Relaxed structures: GeSSe

One point defect at a time was put into GeSSe: S vacancy (site 2 of 2); Se vacancy (site 1 of 2); S interstitial. The perfect cell has 24 atoms. Its lattice was held, and the atoms relaxed.

GeSSe (P3m1), relaxed in PBE+D3(BJ) (GPAW):
{"group": "P3m1", "cell": {"a": 3.498, "c": 11.69}, "sites": [["Ge", "1a", 0, 0, 0.8755], ["Ge", "1c", "2/3", "1/3", 0.3742], ["S", "1a", 0, 0, 0.2566], ["S", "1b", "1/3", "2/3", 0.4921], ["Se", "1b", "1/3", "2/3", 0.008], ["Se", "1c", "2/3", "1/3", 0.7435]]}

A neutral S vacancy (site 2 of 2) in GeSSe (P3m1), 24-atom cell, relaxed in PBE+D3(BJ) (GPAW):
23
Lattice="3.4978 -6.0583 0 -6.9955 0 0 0 0 -11.6898" pbc="T T T"
Ge -1.766 -3.041 -10.209
Ge 1.719 -3.048 -10.176
Ge -3.515 -0.011 -10.209
Ge -0.029 -0.019 -10.213
Se -1.771 -5.063 -8.671
Se 1.719 -5.1 -8.66
Se -0.058 -2.022 -8.66
Se -3.513 -2.03 -8.639
S -3.673 -4.324 -5.83
S 0.017 -4.031 -5.76
S -5.58 -1.022 -5.83
Ge -3.434 -1.984 -4.858
Ge -1.735 -5.042 -4.415
Ge 1.769 -4.863 -4.19
Ge 0.172 -2.098 -4.19
S 0.077 -6.007 -3.092
S -1.664 -2.991 -3.092
S -4.975 -2.874 -3.021
S -0.001 -0.002 -2.96
Se -0.009 -4.046 -0.062
Se -1.779 -1.029 -0.071
Se -3.516 -4.047 -0.046
Se -5.261 -1.024 -0.046

A neutral Se vacancy (site 1 of 2) in GeSSe (P3m1), 24-atom cell, relaxed in PBE+D3(BJ) (GPAW):
{"group": "P3m1", "cell": {"a": 6.996, "c": 11.69}, "sites": [["Ge", "1a", 0, 0, 0.3737], ["Ge", "1c", "2/3", "1/3", 0.8721], ["Ge", "3d", 0.0005, 0.5002, 0.3752], ["Ge", "3d", 0.1728, 0.3456, 0.8792], ["S", "1b", "1/3", "2/3", 0.4925], ["S", "1c", "2/3", "1/3", 0.2575], ["S", "3d", 0.1671, 0.3341, 0.2567], ["S", "3d", 0.3307, 0.1654, 0.4928], ["Se", "1b", "1/3", "2/3", 0.0095], ["Se", "3d", 0.3331, 0.1666, 0.0064], ["Se", "3d", 0.5009, 0.0017, 0.74]]}

A neutral S interstitial in GeSSe (P3m1), 24-atom cell, relaxed in PBE+D3(BJ) (GPAW):
{"group": "P3m1", "cell": {"a": 6.996, "c": 11.69}, "sites": [["Ge", "1a", 0, 0, 0.8266], ["Ge", "1b", "1/3", "2/3", 0.3736], ["Ge", "3d", 0.3309, 0.1654, 0.3742], ["Ge", "3d", 0.5042, 0.0084, 0.8603], ["S", "1a", 0, 0, 0.2562], ["S", "1b", "1/3", "2/3", 0.0827], ["S", "1c", "2/3", "1/3", 0.4903], ["S", "3d", 0.1673, 0.3347, 0.491], ["S", "3d", 0.5024, 0.0048, 0.2562], ["Se", "1b", "1/3", "2/3", 0.7356], ["Se", "1c", "2/3", "1/3", 0.9979], ["Se", "3d", 0.1564, 0.3127, 0.9999], ["Se", "3d", 0.3457, 0.1729, 0.7226]]}
